Relaxed structures: Co2Al2Ge

In Co2Al2Ge, every Ge atom was replaced by Sn or Pb. Each began in the structure of Co2Al2Ge, and the atoms and the lattice relaxed within its symmetry.

Co2Al2Ge (P-3m1), relaxed in r2SCAN-L (VASP):
{"group": "P-3m1", "cell": {"a": 3.956, "c": 4.907}, "sites": [["Al", "2d", "1/3", "2/3", 0.64], ["Co", "2d", "1/3", "2/3", 0.1425], ["Ge", "1a", 0, 0, 0]]}

Co2Al2Sn (P-3m1), relaxed in PBEsol (VASP):
{"group": "P-3m1", "cell": {"a": 4.154, "c": 4.89}, "sites": [["Al", "2d", "1/3", "2/3", 0.6379], ["Co", "2d", "1/3", "2/3", 0.1478], ["Sn", "1a", 0, 0, 0]]}

Co2Al2Sn (P-3m1), relaxed in r2SCAN-L (VASP):
{"group": "P-3m1", "cell": {"a": 4.175, "c": 4.898}, "sites": [["Al", "2d", "1/3", "2/3", 0.6378], ["Co", "2d", "1/3", "2/3", 0.1495], ["Sn", "1a", 0, 0, 0]]}

Co2Al2Pb (P-3m1), relaxed in PBEsol (VASP):
{"group": "P-3m1", "cell": {"a": 4.237, "c": 4.907}, "sites": [["Al", "2d", "1/3", "2/3", 0.6344], ["Co", "2d", "1/3", "2/3", 0.1496], ["Pb", "1a", 0, 0, 0]]}

Co2Al2Pb (P-3m1), relaxed in r2SCAN-L (VASP):
{"group": "P-3m1", "cell": {"a": 4.266, "c": 4.919}, "sites": [["Al", "2d", "1/3", "2/3", 0.6333], ["Co", "2d", "1/3", "2/3", 0.151], ["Pb", "1a", 0, 0, 0]]}

Co2Al2Sn (P-3m1), held on the lattice of Co2Al2Ge, relaxed in r2SCAN (VASP):
{"group": "P-3m1", "cell": {"a": 3.942, "c": 4.903}, "sites": [["Al", "2d", "1/3", "2/3", 0.6374], ["Co", "2d", "1/3", "2/3", 0.1571], ["Sn", "1a", 0, 0, 0]]}

Co2Al2Sn (P-3m1), held on the lattice of Co2Al2Ge, relaxed in PBEsol (VASP):
{"group": "P-3m1", "cell": {"a": 3.938, "c": 4.907}, "sites": [["Al", "2d", "1/3", "2/3", 0.6373], ["Co", "2d", "1/3", "2/3", 0.1564], ["Sn", "1a", 0, 0, 0]]}

Co2Al2Sn (P-3m1), held on the lattice of Co2Al2Ge, relaxed in r2SCAN-L (VASP):
{"group": "P-3m1", "cell": {"a": 3.956, "c": 4.907}, "sites": [["Al", "2d", "1/3", "2/3", 0.6373], ["Co", "2d", "1/3", "2/3", 0.158], ["Sn", "1a", 0, 0, 0]]}
